Relaxed structures: TiGeC2

Biaxial strain was applied to TiGeC2 in the (0001) plane. Positive strain is tensile. Indices refer to the conventional cell of the ordered crystal (P63mc). The atoms and the rest of the lattice relaxed, so that the only stress is the imposed one.

TiGeC2 (P63mc), -0.8% biaxial strain in the (0001) plane, relaxed in LDA (Quantum ESPRESSO):
{"group": "P6_3mc", "cell": {"a": 3.206, "c": 10.812}, "sites": [["C", "2a", 0, 0, 0.4956], ["C", "2b", "1/3", "2/3", 0.7529], ["Ge", "2a", 0, 0, 0.3116], ["Ti", "2b", "1/3", "2/3", 0.5638]]}

TiGeC2 (P63mc), +0.8% biaxial strain in the (0001) plane, relaxed in LDA (Quantum ESPRESSO):
{"group": "P6_3mc", "cell": {"a": 3.258, "c": 10.716}, "sites": [["C", "2a", 0, 0, 0.4971], ["C", "2b", "1/3", "2/3", 0.753], ["Ge", "2a", 0, 0, 0.3112], ["Ti", "2b", "1/3", "2/3", 0.5626]]}

TiGeC2 (P63mc), +1.6% biaxial strain in the (0001) plane, relaxed in LDA (Quantum ESPRESSO):
{"group": "P6_3mc", "cell": {"a": 3.284, "c": 10.669}, "sites": [["C", "2a", 0, 0, 0.4979], ["C", "2b", "1/3", "2/3", 0.753], ["Ge", "2a", 0, 0, 0.3111], ["Ti", "2b", "1/3", "2/3", 0.562]]}

TiGeC2 (P63mc), +1.6% biaxial strain in the (0001) plane, other dimensions held, relaxed in LDA (Quantum ESPRESSO):
{"group": "P6_3mc", "cell": {"a": 3.284, "c": 10.764}, "sites": [["C", "2a", 0, 0, 0.4975], ["C", "2b", "1/3", "2/3", 0.7528], ["Ge", "2a", 0, 0, 0.3113], ["Ti", "2b", "1/3", "2/3", 0.5624]]}
